Relaxed structures: Pd2Au

In Pd2Au at 8 GPa, every Au atom was replaced by Cu or Ag. Each began in the structure of Pd2Au, and the atoms and the lattice relaxed at 8 GPa within its symmetry.

Pd2Cu (Cmcm), at 8 GPa, relaxed in PBEsol (VASP):
{"group": "Cmcm", "cell": {"a": 3.674, "b": 11.325, "c": 3.77}, "sites": [["Cu", "4c", 0, 0.0814, 0.75], ["Pd", "4c", 0, 0.2523, 0.25], ["Pd", "4c", 0, 0.42, 0.75]]}
